Relaxed structures: Ti2VSi3

Films of Ti2VSi3 with (010) faces were cut to different thicknesses. Each has the bulk's composition, and bare surfaces. Indices refer to the conventional cell of the ordered crystal (Amm2). The in-plane lattice was held at the bulk's, and all atoms relaxed.

The (010) surface of Ti2VSi3 (Amm2), 3.7 Å film, relaxed in r2SCAN:
12
Lattice="12.4678 0 0 0 3.5626 0 0 0 14.8674" pbc="T T F"
Si 11.114 1.781 6.444
Si 1.295 0 6.475
Si 9.371 0 6.503
V 3.051 1.781 6.513
Ti 5.158 0 6.619
Ti 7.415 1.781 6.574
Ti 11.392 0 8.248
Ti 1.181 1.781 8.294
Si 3.137 0 8.364
Si 7.529 0 8.392
Si 4.881 1.781 8.423
V 9.285 1.781 8.354

The (010) surface of Ti2VSi3 (Amm2), 3.7 Å film, relaxed in PBEsol:
12
Lattice="12.3765 0 0 0 3.5414 0 0 0 14.8674" pbc="T T F"
Ti 7.394 1.771 6.397
Ti 5.062 0 6.488
Si 9.364 0 6.472
Si 1.069 0 6.612
V 2.929 1.771 6.614
Si 11.311 1.771 6.566
Si 7.257 0 8.255
Si 5.122 1.771 8.301
V 9.118 1.771 8.253
Si 3.176 0 8.396
Ti 11.25 0 8.38
Ti 1.206 1.771 8.47

The (010) surface of Ti2VSi3 (Amm2), 5.6 Å film, relaxed in r2SCAN:
18
Lattice="12.4678 0 0 0 3.5626 0 0 0 16.7348" pbc="T T F"
Si 1.41 0 6.516
Ti 5.201 0 6.549
Si 9.37 0 6.505
Ti 7.432 1.781 6.473
Si 10.989 1.781 6.486
V 3.117 1.781 6.726
Si 3.248 0 8.367
Si 7.188 0 8.367
Ti 11.34 0 8.367
Ti 1.054 1.781 8.367
Si 5.205 1.781 8.367
V 9.139 1.781 8.367
V 3.117 1.781 10.009
Si 1.41 0 10.219
Ti 5.201 0 10.186
Si 9.37 0 10.229
Si 10.989 1.781 10.249
Ti 7.432 1.781 10.262

The (010) surface of Ti2VSi3 (Amm2), 7.5 Å film, relaxed in r2SCAN:
24
Lattice="12.4678 0 0 0 3.5626 0 0 0 18.6022" pbc="T T F"
Si 1.584 0 6.335
Si 10.815 1.781 6.46
Ti 5.268 0 6.638
Ti 7.431 1.781 6.587
Si 9.285 0 6.67
V 3.215 1.781 6.662
Ti 1.056 1.781 8.125
Si 3.257 0 8.344
Ti 11.377 0 8.319
Si 5.172 1.781 8.446
Si 7.196 0 8.495
V 9.151 1.781 8.597
V 2.917 1.781 10.005
Si 0.962 0 10.107
Si 11.406 1.781 10.156
Ti 5.143 0 10.283
Si 9.491 0 10.258
Ti 7.29 1.781 10.478
Si 3.051 0 11.932
V 9.449 1.781 11.941
Ti 11.502 0 11.965
Ti 1.197 1.781 12.016
Si 4.581 1.781 12.142
Si 7.818 0 12.267

The (010) surface of Ti2VSi3 (Amm2), 9.3 Å film, relaxed in r2SCAN:
30
Lattice="12.4678 0 0 0 3.5626 0 0 0 20.4696" pbc="T T F"
Si 1.489 0 6.461
Ti 7.452 1.781 6.483
Si 10.962 1.781 6.488
Ti 5.201 0 6.558
Si 9.379 0 6.591
V 3.145 1.781 6.715
Si 7.2 0 8.319
Ti 1.063 1.781 8.27
Si 3.245 0 8.429
Ti 11.403 0 8.378
Si 5.152 1.781 8.371
V 9.19 1.781 8.497
Si 0.989 0 10.235
Ti 5.207 0 10.235
Si 9.465 0 10.235
V 2.97 1.781 10.235
Ti 7.291 1.781 10.235
Si 11.335 1.781 10.235
Si 3.245 0 12.041
V 9.19 1.781 11.973
Ti 11.403 0 12.091
Si 5.152 1.781 12.099
Si 7.2 0 12.151
Ti 1.063 1.781 12.199
V 3.145 1.781 13.754
Ti 5.201 0 13.911
Si 9.379 0 13.879
Si 1.489 0 14.009
Ti 7.452 1.781 13.986
Si 10.962 1.781 13.982

The (010) surface of Ti2VSi3 (Amm2), 9.3 Å film, relaxed in PBEsol:
30
Lattice="12.3765 0 0 0 3.5414 0 0 0 20.4696" pbc="T T F"
Si 1.335 0 6.47
Ti 7.396 1.771 6.488
Si 11.027 1.771 6.486
Ti 5.132 0 6.575
Si 9.345 0 6.566
V 3.064 1.771 6.734
Si 7.152 0 8.315
Ti 1.038 1.771 8.304
Si 3.197 0 8.432
Ti 11.328 0 8.374
Si 5.13 1.771 8.373
V 9.153 1.771 8.455
Si 0.98 0 10.235
Ti 5.18 0 10.235
Si 9.388 0 10.235
V 2.96 1.771 10.235
Ti 7.271 1.771 10.235
Si 11.279 1.771 10.235
Si 3.197 0 12.038
V 9.153 1.771 12.015
Ti 11.328 0 12.095
Si 5.13 1.771 12.096
Si 7.152 0 12.155
Ti 1.038 1.771 12.166
V 3.064 1.771 13.736
Ti 5.132 0 13.894
Si 9.345 0 13.904
Si 1.335 0 13.999
Ti 7.396 1.771 13.982
Si 11.027 1.771 13.983
